Relaxed structures: In2Bi

Films of In2Bi with (11-20) faces were cut to different thicknesses. Each has the bulk's composition, and bare surfaces. The in-plane lattice was held at the bulk's, and all atoms relaxed.

In2Bi (P-6m2), relaxed in PBEsol (GPAW):
{"group": "P-6m2", "cell": {"a": 5.473, "c": 3.214}, "sites": [["Bi", "1f", "2/3", "1/3", 0.5], ["In", "1b", 0, 0, 0.5], ["In", "1c", "1/3", "2/3", 0]]}

In2Bi (P-6m2), relaxed in PBE (SIESTA):
{"group": "P-6m2", "cell": {"a": 5.65, "c": 3.317}, "sites": [["Bi", "1f", "2/3", "1/3", 0.5], ["In", "1b", 0, 0, 0.5], ["In", "1c", "1/3", "2/3", 0]]}

The (11-20) surface of In2Bi (P-6m2), 5.4 Å film, relaxed in PBEsol (GPAW):
6
Lattice="3.214 0 0 0 9.4804 0 0 0 15.7139" pbc="T T F"
In 1.607 4.666 6.495
Bi 1.607 7.827 6.495
In 0 1.728 6.557
Bi 1.607 3.087 9.219
In 0 6.468 9.157
In 1.607 9.406 9.219

The (11-20) surface of In2Bi (P-6m2), 5.4 Å film, relaxed in PBE (SIESTA):
6
Lattice="3.3172 0 0 0 9.7862 0 0 0 15.7139" pbc="T T F"
In 0 1.831 6.417
In 1.659 4.824 6.429
Bi 1.659 8.024 6.502
Bi 1.659 3.131 9.212
In 0 6.724 9.297
In 1.659 9.717 9.285

The (11-20) surface of In2Bi (P-6m2), 8.1 Å film, relaxed in PBEsol (GPAW):
9
Lattice="3.214 0 0 0 9.4804 0 0 0 18.4278" pbc="T T F"
In 1.607 4.712 6.482
In 0 1.588 6.571
Bi 1.607 7.904 6.683
In 1.607 0.036 9.214
Bi 1.607 3.161 9.214
In 0 6.317 9.214
Bi 1.607 7.904 11.745
In 0 1.588 11.857
In 1.607 4.712 11.946

The (11-20) surface of In2Bi (P-6m2), 8.1 Å film, relaxed in PBE (SIESTA):
9
Lattice="3.3172 0 0 0 9.7862 0 0 0 18.4278" pbc="T T F"
In 0 1.683 6.403
In 1.659 4.872 6.426
Bi 1.659 8.19 6.603
Bi 1.659 3.147 9.214
In 0 6.527 9.214
In 1.659 9.767 9.214
Bi 1.659 8.19 11.824
In 0 1.683 12.025
In 1.659 4.872 12.002

The (11-20) surface of In2Bi (P-6m2), 10.9 Å film, relaxed in PBEsol (GPAW):
12
Lattice="3.214 0 0 0 9.4804 0 0 0 21.1418" pbc="T T F"
Bi 1.607 7.944 6.394
In 0 1.694 6.496
In 1.607 4.699 6.467
In 0 6.311 9.03
In 1.607 9.434 9.095
Bi 1.607 3.099 9.326
Bi 1.607 7.839 11.816
In 1.607 4.694 12.047
In 0 1.571 12.112
In 0 6.434 14.646
Bi 1.607 3.204 14.748
In 1.607 9.439 14.675

The (11-20) surface of In2Bi (P-6m2), 10.9 Å film, relaxed in PBE (SIESTA):
12
Lattice="3.3172 0 0 0 9.7862 0 0 0 21.1418" pbc="T T F"
In 0 1.787 6.182
In 1.659 4.98 6.298
Bi 1.659 8.337 6.404
Bi 1.659 3.062 9.123
In 0 6.446 9.06
In 1.659 9.64 9.241
In 1.659 4.747 11.901
Bi 1.659 7.955 12.018
In 0 1.553 12.082
Bi 1.659 3.444 14.738
In 1.659 0.087 14.843
In 0 6.68 14.96

The (11-20) surface of In2Bi (P-6m2), 13.6 Å film, relaxed in PBEsol (GPAW):
15
Lattice="3.214 0 0 0 9.4804 0 0 0 23.8557" pbc="T T F"
In 0 1.736 6.375
In 1.607 4.788 6.365
Bi 1.607 8.061 6.59
Bi 1.607 3.115 9.093
In 0 6.279 9.067
In 1.607 9.465 9.284
In 0 1.406 11.928
In 1.607 4.567 11.928
Bi 1.607 7.723 11.928
In 1.607 9.465 14.571
Bi 1.607 3.115 14.763
In 0 6.279 14.789
Bi 1.607 8.061 17.266
In 0 1.736 17.48
In 1.607 4.788 17.491

The (11-20) surface of In2Bi (P-6m2), 13.6 Å film, relaxed in PBE (SIESTA):
15
Lattice="3.3172 0 0 0 9.7862 0 0 0 23.8557" pbc="T T F"
In 0 1.884 6.118
In 1.659 5.015 6.172
Bi 1.659 8.452 6.522
In 0 6.426 8.946
Bi 1.659 3.17 8.984
In 1.659 9.76 9.321
In 0 1.401 11.928
In 1.659 4.559 11.928
Bi 1.659 7.809 11.928
In 1.659 9.76 14.535
Bi 1.659 3.17 14.871
In 0 6.426 14.91
Bi 1.659 8.452 17.333
In 0 1.884 17.738
In 1.659 5.015 17.684
